V4C3O (Cmmm)

This crystal was derived from Ti4C3O (Cmmm) by replacing Ti by V.

r2SCAN: meta-GGA DFT, gave the structure
HSE06: hybrid DFT, relaxed for itself
PBEsol: plane-wave DFT, relaxed for itself

Computing times, on virtual CPUs of a shared AMD EPYC server
Method | k-points | One run
r2SCAN | 8×8×13 | 44 s on 1 CPU
PBEsol | 8×8×13 | 32 s on 1 CPU
r2SCAN+rVV10 | 8×8×13 | 32 s on 1 CPU
HSE06 | 7×7×11 | 43 s on 4 CPUs
PBEsol+DMFT (w2dynamics) | 14×8×8 | not given
One run is the wall time to compute the 8-atom cell from scratch, at fixed geometry with those k-points, plus any analysis of its bands, orbitals and charges, which differs between methods. DMFT's k-points and times are for primitive cells, which can have fewer atoms, and one run covers its bands and all the iterations of its loop.

The formation energy's elemental references include diamond-cubic C. The resistivity is only the part that phonons cause in a perfect, ordered crystal, by the Boltzmann equation with harmonic phonons and no thermal expansion. In tests, half of 74 compounds measured 1.1 to 2 times r2SCAN's value, or 1.2 to 2.1 times PBEsol's, in part from their defects. A quarter measured more, carbides often several times as much, and a few about a third less than was computed. Oxides are less sure: in IrO₂, both functionals give only about a quarter of a clean crystal's value. The mean over directions is the inverse of the mean conductivity, and is near a polycrystal's value. HSE06 tends to make a metal's bands too wide and its moments too large, so a GGA is often nearer to measurement.

The crystal is orthorhombic (Cmmm). Its primitive cell in extended XYZ format, in Å:
8
Lattice="2.9325 -4.1737 0 2.9325 4.1737 0 0 0 2.9461" pbc="T T T"
C 2.933 0 1.473
C 1.466 2.087 0
C 1.466 -2.087 0
O 0 0 1.473
V 1.614 0 0
V 4.251 0 0
V 2.933 -1.973 1.473
V 2.933 1.973 1.473

Property | r2SCAN | HSE06 | PBEsol
Formation energy (eV/atom) | −0.974 | −0.912 | −0.900
Volume per atom (Å³) | 9.01 | 8.83 | 8.84
Resistivity from phonons at 300 K (mean over directions), in μΩ cm | 34.7 | n/a | 33.7
Bulk modulus (GPa) | n/a | n/a | 300

It has no band gap in r2SCAN, and the states at the Fermi level are mainly V d. It has none in HSE06 either. Dynamical mean-field theory (PBEsol+DMFT in w2dynamics; U = 5.8 eV and J = 0.64 eV on V d; a static U of 8 eV on O p) describes the paramagnet at 600 K. Such results depend on U and J, and some true Mott insulators stay metals. The paramagnet is a Fermi liquid. It has a mass enhancement of 1.2 and no large unscreened d moment.

At 0 K, r2SCAN finds no imaginary vibration in a supercell of 128 atoms.